Nb2Mo2S5Se3 (P3m1)

This crystal was derived from Nb2W2S5Se3 (P3m1; itself made from WS2 by substitution) by replacing W by Mo.

VASP relaxed the cell in PBE+D3(BJ), with PBE PAW potentials (S, Se, Nb_sv, Mo_sv), a 450 eV cutoff, Gaussian smearing of 0.1 eV.

Computing times, on virtual CPUs of a shared server
Method | k-points | One run
PBE+D3(BJ) (VASP) | 11×11×1 | 96 s on 2 CPUs
rSCAN (VASP) | 11×11×1 | 27 min on 2 CPUs
One run is the wall time to compute the 12-atom cell from scratch, at fixed geometry with those k-points, plus any analysis of its bands, orbitals and charges, which differs between methods.

The density of states is a broadened average over interpolated bands, and can be 20% or more from the value at the Fermi level itself. The orbitals' densities at the program's own Fermi level add up to more than the PBE+D3(BJ) density of states. Two such values in three are over 10% too low, and some by half. The formation energy's elemental references include the S8 molecule.

data_Nb2Mo2S5Se3
_symmetry_space_group_name_H-M 'P3m1'
_symmetry_Int_Tables_number 156
_cell_length_a 3.268
_cell_length_b 3.268
_cell_length_c 24.459
_cell_angle_alpha 90
_cell_angle_beta 90
_cell_angle_gamma 120
loop_
_atom_site_label
_atom_site_fract_x
_atom_site_fract_y
_atom_site_fract_z
S1 0.6667 0.3333 0.6882
S2 0.6667 0.3333 0.5635
S3 0.3333 0.6667 0.8045
S4 0.3333 0.6667 0.4468
S5 0.6667 0.3333 0.0588
Se1 0.3333 0.6667 0.9398
Se2 0.6667 0.3333 0.1896
Se3 0.3333 0.6667 0.3115
Nb1 0.6667 0.3333 0.8679
Nb2 0.6667 0.3333 0.3835
Mo1 0.3333 0.6667 0.6259
Mo2 0.3333 0.6667 0.1203

Method | Formation energy (eV/atom) | Volume per atom (Å³) | Density of states within 0.4 eV of E_F (states/eV per atom)
PBE+D3(BJ) | −0.941 | 18.86 | 0.37

It has no band gap in PBE+D3(BJ), and the states at the Fermi level are mainly Nb d. The tight-binding model GFN1-xTB disagrees on the density of states within 0.4 eV of E_F, giving 0.50 states/eV per atom.